Relaxed structures: PbO

In PbO, one Pb atom in 16 was replaced by Mn or Mo. All runs used one cell of 32 atoms, in which the atoms and the lattice relaxed.

Mn substituting for Pb in PbO (P4/nmm), 1 in 16, spin-polarized, relaxed in r2SCAN+rVV10 (doubtful: the run may have ended in a false, metastable or unconverged electronic or spin state):
{"group": "I4mm", "cell": {"a": 11.187, "c": 10.053}, "sites": [["Mn", "2a", 0, 0, 0.8484], ["O", "8c", 0.1193, 0.1193, 0.8735], ["O", "8c", 0.1256, 0.1256, 0.3667], ["O", "16e", 0.1253, 0.3732, 0.8732], ["Pb", "2a", 0, 0, 0.2479], ["Pb", "4b", 0, 0.5, 0.2554], ["Pb", "8c", 0.2461, 0.2461, 0.7528], ["Pb", "8d", 0, 0.2447, 0.4899], ["Pb", "8d", 0, 0.2538, 0.994]]}

Mn substituting for Pb in PbO (P4/nmm), 1 in 16, spin-polarized, relaxed in rVV10:
{"group": "I4mm", "cell": {"a": 11.48, "c": 9.9}, "sites": [["Mn", "2a", 0, 0, 0.8445], ["O", "8c", 0.1173, 0.1173, 0.8698], ["O", "8c", 0.1255, 0.1255, 0.368], ["O", "16e", 0.1256, 0.3729, 0.8739], ["Pb", "2a", 0, 0, 0.2461], ["Pb", "4b", 0, 0.5, 0.2532], ["Pb", "8c", 0.2472, 0.2472, 0.7502], ["Pb", "8d", 0, 0.2445, 0.4945], ["Pb", "8d", 0, 0.2529, 0.9954]]}

Mo substituting for Pb in PbO (P4/nmm), 1 in 16, spin-polarized, relaxed in r2SCAN+rVV10:
{"group": "I4mm", "cell": {"a": 11.275, "c": 9.88}, "sites": [["Mo", "2a", 0, 0, 0.8301], ["O", "8c", 0.1236, 0.1236, 0.8646], ["O", "8c", 0.1254, 0.1254, 0.3745], ["O", "16e", 0.1253, 0.3739, 0.873], ["Pb", "2a", 0, 0, 0.2537], ["Pb", "4b", 0, 0.5, 0.2547], ["Pb", "8c", 0.2491, 0.2491, 0.2514], ["Pb", "8d", 0, 0.2446, 0.4973], ["Pb", "8d", 0, 0.2562, 0.9928]]}

Mo substituting for Pb in PbO (P4/nmm), 1 in 16, spin-polarized, relaxed in rVV10:
{"group": "I4mm", "cell": {"a": 11.565, "c": 9.752}, "sites": [["Mo", "2a", 0, 0, 0.8234], ["O", "8c", 0.1194, 0.1194, 0.8611], ["O", "8c", 0.1251, 0.1251, 0.3725], ["O", "16e", 0.1255, 0.3729, 0.875], ["Pb", "2a", 0, 0, 0.2483], ["Pb", "4b", 0, 0.5, 0.2537], ["Pb", "8c", 0.2487, 0.2487, 0.2492], ["Pb", "8d", 0, 0.2424, 0.5012], ["Pb", "8d", 0, 0.2567, 0.9963]]}
